Crystal record: TmNiGa4 (Cmcm)

The starting structure is Materials Project mp-1095433.

Method
VASP relaxed the atoms and the lattice in PBE, with PBE PAW potentials (Ni_pv, Ga_d, Tm_3), a 520 eV cutoff, Gaussian smearing of 0.1 eV and 7×7×4 k-points along the computed cell's own vectors. The spins are collinear and spin–orbit coupling is left out, so no moment has an orbital part. An atom's moment is the part within a sphere round it, so the atoms' moments needn't add up to the cell's.

Computing times, on virtual CPUs of a shared server
Method | k-points | Work | Runs | Total CPU time
PBE (VASP) | 7×7×4 | 1 cell of 12 atoms, relaxed | 5 | 9.9 h
A total includes any relaxation, mostly from another method's geometry, and further runs for band edges, spin states, other properties or references, whose cells and meshes can differ.

The 4f electrons of Tm are frozen in the core, as in Tm³⁺, so no computed moment includes theirs. By Hund's rules the free ion has 7 μB, from spin and orbit together, and a crystal's field can lower that. The PBE formation energy is against the pure elements, each relaxed by the same method, and has no fitted corrections. In a test on known compounds, such values lay typically 0.05 eV per atom from measured enthalpies, and over 0.18 in one case of ten. It doesn't show whether the crystal is stable against other compounds.

Structure
The crystal is orthorhombic (Cmcm). Its 12-atom cell in extended XYZ format, in Å:
12
Lattice="2.0415 -7.5712 0 2.0415 7.5712 0 0 0 6.5912" pbc="T T T"
Ni 2.042 4.176 4.943
Ni 2.042 -4.176 1.648
Ga 2.042 0 0
Ga 2.042 0 3.296
Ga 2.042 6.534 4.943
Ga 2.042 -6.534 1.648
Ga 2.042 -2.792 6.256
Ga 2.042 2.792 0.335
Ga 2.042 -2.792 3.631
Ga 2.042 2.792 2.96
Tm 2.042 -5.728 4.943
Tm 2.042 5.728 1.648

Spin moments in μB, without the 4f electrons of Tm, in the same order of atoms:
PBE: 0.00 0.00 0.00 0.00 0.00 0.00 0.00 0.00 0.00 0.00 0.00 0.00

Results
Property | Method and value
Net spin moment of the 12-atom cell, without the 4f electrons of Tm | PBE gives 0.00 μB
Formation energy | PBE gives −0.508 eV/atom
Volume | PBE gives 16.98 Å³ per atom

In PBE the state given has no atom with a moment of 0.1 μB or more, and no gap or one of under 0.1 eV. Its spins started with sizes of 1.5 μB on Ni. The crystal was first relaxed from a start with parallel spins, and two other patterns of signs were then tried at that geometry. Both ended with much the same moments as the first. An order that wasn't tried may lie lower. The relaxation kept the symmetry of the atoms and their starting spins. Any distortions of under 0.02 Å were then averaged out.